Relaxed structures: Ti3VSi2Ge2

Hydrostatic pressure was applied to Ti3VSi2Ge2. The atoms and the lattice relaxed at each pressure.

Ti3VSi2Ge2 (Pmmm), relaxed in PBE:
{"group": "Pmmm", "cell": {"a": 3.589, "b": 4.471, "c": 7.507}, "sites": [["Ge", "2q", 0, 0, 0.2525], ["Si", "2t", 0.5, 0.5, 0.2562], ["Ti", "1b", 0.5, 0, 0], ["Ti", "1d", 0.5, 0, 0.5], ["Ti", "1e", 0, 0.5, 0], ["V", "1g", 0, 0.5, 0.5]]}

Ti3VSi2Ge2 (Pmmm), at 4 GPa, relaxed in PBE:
{"group": "Pmmm", "cell": {"a": 3.56, "b": 4.383, "c": 7.481}, "sites": [["Ge", "2q", 0, 0, 0.2527], ["Si", "2t", 0.5, 0.5, 0.256], ["Ti", "1b", 0.5, 0, 0], ["Ti", "1d", 0.5, 0, 0.5], ["Ti", "1e", 0, 0.5, 0], ["V", "1g", 0, 0.5, 0.5]]}

Ti3VSi2Ge2 (Pmmm), at 4 GPa, relaxed in r2SCAN:
{"group": "Pmmm", "cell": {"a": 3.549, "b": 4.354, "c": 7.442}, "sites": [["Ge", "2q", 0, 0, 0.2527], ["Si", "2t", 0.5, 0.5, 0.2562], ["Ti", "1b", 0.5, 0, 0], ["Ti", "1d", 0.5, 0, 0.5], ["Ti", "1e", 0, 0.5, 0], ["V", "1g", 0, 0.5, 0.5]]}

Ti3VSi2Ge2 (Pmmm), at 8 GPa, relaxed in PBE:
{"group": "Pmmm", "cell": {"a": 3.531, "b": 4.314, "c": 7.456}, "sites": [["Ge", "2q", 0, 0, 0.2529], ["Si", "2t", 0.5, 0.5, 0.2559], ["Ti", "1b", 0.5, 0, 0], ["Ti", "1d", 0.5, 0, 0.5], ["Ti", "1e", 0, 0.5, 0], ["V", "1g", 0, 0.5, 0.5]]}

Ti3VSi2Ge2 (Pmmm), at 8 GPa, relaxed in r2SCAN:
{"group": "Pmmm", "cell": {"a": 3.521, "b": 4.291, "c": 7.417}, "sites": [["Ge", "2q", 0, 0, 0.2528], ["Si", "2t", 0.5, 0.5, 0.256], ["Ti", "1b", 0.5, 0, 0], ["Ti", "1d", 0.5, 0, 0.5], ["Ti", "1e", 0, 0.5, 0], ["V", "1g", 0, 0.5, 0.5]]}

Ti3VSi2Ge2 (Pmmm), at 12 GPa, relaxed in PBE:
{"group": "Pmmm", "cell": {"a": 3.503, "b": 4.256, "c": 7.434}, "sites": [["Ge", "2q", 0, 0, 0.2529], ["Si", "2t", 0.5, 0.5, 0.2557], ["Ti", "1b", 0.5, 0, 0], ["Ti", "1d", 0.5, 0, 0.5], ["Ti", "1e", 0, 0.5, 0], ["V", "1g", 0, 0.5, 0.5]]}

Ti3VSi2Ge2 (Pmmm), at 12 GPa, relaxed in r2SCAN:
{"group": "Pmmm", "cell": {"a": 3.495, "b": 4.235, "c": 7.395}, "sites": [["Ge", "2q", 0, 0, 0.2528], ["Si", "2t", 0.5, 0.5, 0.2559], ["Ti", "1b", 0.5, 0, 0], ["Ti", "1d", 0.5, 0, 0.5], ["Ti", "1e", 0, 0.5, 0], ["V", "1g", 0, 0.5, 0.5]]}
